Relaxed structures: GeSi3

A uniaxial stress strained GeSi3 along [001]. Positive strain is tensile. Indices refer to the conventional cell of the ordered crystal (Cm). The atoms and the rest of the lattice relaxed, so that the only stress is the imposed one.

GeSi3 (Cm), -2% uniaxial strain along [001], relaxed in PBE (GPAW):
{"group": "Cm", "cell": {"a": 10.922, "b": 3.927, "c": 12.654, "beta": 90.79}, "sites": [["Ge", "2a", 0.2428, 0, 0.9476], ["Ge", "2a", 0.4311, 0, 0.8408], ["Ge", "2a", 0.4674, 0.5, 0.4055], ["Si", "2a", 0.0273, 0, 0.9126], ["Si", "2a", 0.0301, 0, 0.5914], ["Si", "2a", 0.0705, 0.5, 0.3411], ["Si", "2a", 0.0733, 0.5, 0.1561], ["Si", "2a", 0.2414, 0, 0.5537], ["Si", "2a", 0.2523, 0.5, 0.4461], ["Si", "2a", 0.2602, 0.5, 0.0603], ["Si", "2a", 0.4306, 0, 0.6515], ["Si", "2a", 0.473, 0.5, 0.0934]]}

GeSi3 (Cm), -1% uniaxial strain along [001], relaxed in PBE (GPAW):
{"group": "Cm", "cell": {"a": 10.904, "b": 3.919, "c": 12.783, "beta": 90.78}, "sites": [["Ge", "2a", 0.2428, 0, 0.9478], ["Ge", "2a", 0.4309, 0, 0.8405], ["Ge", "2a", 0.4678, 0.5, 0.406], ["Si", "2a", 0.0269, 0, 0.9131], ["Si", "2a", 0.0298, 0, 0.5909], ["Si", "2a", 0.0708, 0.5, 0.3407], ["Si", "2a", 0.0735, 0.5, 0.1565], ["Si", "2a", 0.2414, 0, 0.5535], ["Si", "2a", 0.2523, 0.5, 0.4462], ["Si", "2a", 0.2601, 0.5, 0.06], ["Si", "2a", 0.4304, 0, 0.652], ["Si", "2a", 0.4732, 0.5, 0.0929]]}

GeSi3 (Cm), +1% uniaxial strain along [001], relaxed in PBE (GPAW):
{"group": "Cm", "cell": {"a": 10.868, "b": 3.904, "c": 13.041, "beta": 90.77}, "sites": [["Ge", "2a", 0.2428, 0, 0.9483], ["Ge", "2a", 0.4304, 0, 0.8399], ["Ge", "2a", 0.4686, 0.5, 0.4071], ["Si", "2a", 0.0262, 0, 0.9141], ["Si", "2a", 0.0294, 0, 0.5899], ["Si", "2a", 0.0714, 0.5, 0.34], ["Si", "2a", 0.0738, 0.5, 0.1573], ["Si", "2a", 0.2416, 0, 0.5529], ["Si", "2a", 0.2523, 0.5, 0.4464], ["Si", "2a", 0.2599, 0.5, 0.0596], ["Si", "2a", 0.43, 0, 0.6526], ["Si", "2a", 0.4736, 0.5, 0.092]]}

GeSi3 (Cm), +2% uniaxial strain along [001], relaxed in PBE (GPAW):
{"group": "Cm", "cell": {"a": 10.85, "b": 3.898, "c": 13.17, "beta": 90.77}, "sites": [["Ge", "2a", 0.2428, 0, 0.9485], ["Ge", "2a", 0.4303, 0, 0.8397], ["Ge", "2a", 0.469, 0.5, 0.4076], ["Si", "2a", 0.0259, 0, 0.9146], ["Si", "2a", 0.0291, 0, 0.5894], ["Si", "2a", 0.0716, 0.5, 0.3398], ["Si", "2a", 0.0739, 0.5, 0.1576], ["Si", "2a", 0.2417, 0, 0.5526], ["Si", "2a", 0.2523, 0.5, 0.4465], ["Si", "2a", 0.2598, 0.5, 0.0594], ["Si", "2a", 0.4298, 0, 0.6529], ["Si", "2a", 0.4738, 0.5, 0.0916]]}

GeSi3 (Cm), +2% uniaxial strain along [001], other dimensions held, relaxed in PBE (GPAW):
{"group": "Cm", "cell": {"a": 10.888, "b": 3.91, "c": 13.17, "beta": 90.79}, "sites": [["Ge", "2a", 0.2427, 0, 0.9486], ["Ge", "2a", 0.4303, 0, 0.8399], ["Ge", "2a", 0.4689, 0.5, 0.4076], ["Si", "2a", 0.0259, 0, 0.9146], ["Si", "2a", 0.0292, 0, 0.5894], ["Si", "2a", 0.0716, 0.5, 0.3399], ["Si", "2a", 0.0738, 0.5, 0.1574], ["Si", "2a", 0.2417, 0, 0.5525], ["Si", "2a", 0.2524, 0.5, 0.4465], ["Si", "2a", 0.2598, 0.5, 0.0594], ["Si", "2a", 0.4299, 0, 0.6527], ["Si", "2a", 0.4738, 0.5, 0.0916]]}
